Computed properties of Pt2NiGa (I4/mmm)

The starting structure is a calculated one from the Alexandria database (agm002226985).

Method
The geometry is from PBEsol (our DFT code, 420 eV cutoff) under symmetry constraints. Single-point runs followed with the hybrid HSE06 (our DFT code) and r2SCAN (GPAW). Values from the machine-learned potential SevenNet-l3i5 follow a separate relaxation.

Computing times, on virtual CPUs of a shared AMD EPYC server
Method | k-points | One run
PBEsol (our DFT code) | 12×12×12 | 50 s on 1 CPU
r2SCAN (GPAW) | 12×12×12 | not given
rMGGAC (VASP) | 12×12×12 | not given
HSE06 (our DFT code) | 11×11×11 | 65 s on 12 CPUs
HSE03 (our DFT code) | 11×11×11 | 81 s on 12 CPUs
SevenNet-l3i5 | n/a | under 1 s on 1 CPU
PBEsol+DMFT (w2dynamics) | 16×16×16 | not given
One run is the wall time to compute the 4-atom cell from scratch, at fixed geometry with those k-points, plus any analysis of its bands, orbitals and charges, which differs between methods. DMFT's k-points and times are for primitive cells, which can have fewer atoms, and one run covers its bands and all the iterations of its loop.

A machine-learned potential finds that this structure, once disturbed, distorts and gains at least 6 meV per atom. HSE06 tends to make a metal's bands too wide and its moments too large, so a GGA is often nearer to measurement. The density of states is a broadened average over interpolated bands, and can be 20% or more from the value at the Fermi level itself. The spins were started parallel, and another order may lie lower.

Structure
The crystal is tetragonal (I4/mmm). Its primitive cell in extended XYZ format, in Å:
4
Lattice="-1.9587 1.9587 3.5287 1.9587 -1.9587 3.5287 1.9587 1.9587 -3.5287" pbc="T T T"
Ni 0 0 0
Ga 0 0 3.529
Pt 0 1.959 1.764
Pt 1.959 0 1.764

Stability
At 0 K, PBEsol finds no imaginary vibration at the zone centre, though SevenNet-l3i5 finds a vibration that is very soft or unstable.

Properties
Formation energy (eV/atom): PBEsol gives −0.430, SevenNet-l3i5 gives −0.461
Spin moment per atom (μB): PBEsol gives 0.10, HSE06 gives 0.37, r2SCAN gives 0.23
Volume per atom (Å³): PBEsol gives 13.54, SevenNet-l3i5 gives 14.29
Bulk modulus (GPa): PBEsol gives 232, SevenNet-l3i5 gives 197
Density of states within 0.4 eV of E_F (states/eV per atom): PBEsol gives 1.00, HSE06 gives 0.33, r2SCAN gives 0.71
Shear modulus (GPa): PBEsol gives 74, SevenNet-l3i5 gives 51
Debye temperature from elasticity (K): PBEsol gives 304, SevenNet-l3i5 gives 255

It has no band gap in PBEsol, and the states at the Fermi level are mainly Ni d and Pt d. It has none in HSE06 or HSE03 either. Dynamical mean-field theory (PBEsol+DMFT in w2dynamics; U = 8.5 eV and J = 0.93 eV on Ni d) describes the paramagnet at 600 K. Such results depend on U and J. The paramagnet is a Fermi liquid. It has a mass enhancement of 2.0 and no large unscreened d moment.